Relaxed structures: MnB

Hydrostatic pressure was applied to MnB. The atoms and the lattice relaxed at each pressure.

MnB (Pnma), at 1.5 GPa, spin-polarized, relaxed in PBEsol (Quantum ESPRESSO):
{"group": "Pnma", "cell": {"a": 5.354, "b": 2.957, "c": 4.066}, "sites": [["B", "4c", 0.0342, 0.25, 0.383], ["Mn", "4c", 0.1757, 0.25, 0.8765]]}

MnB (Pnma), at 3 GPa, spin-polarized, relaxed in PBEsol (Quantum ESPRESSO):
{"group": "Pnma", "cell": {"a": 5.343, "b": 2.953, "c": 4.059}, "sites": [["B", "4c", 0.0343, 0.25, 0.3829], ["Mn", "4c", 0.1758, 0.25, 0.8765]]}

MnB (Pnma), at 4.5 GPa, spin-polarized, relaxed in PBEsol (Quantum ESPRESSO):
{"group": "Pnma", "cell": {"a": 5.332, "b": 2.949, "c": 4.052}, "sites": [["B", "4c", 0.0344, 0.25, 0.3828], ["Mn", "4c", 0.1758, 0.25, 0.8766]]}
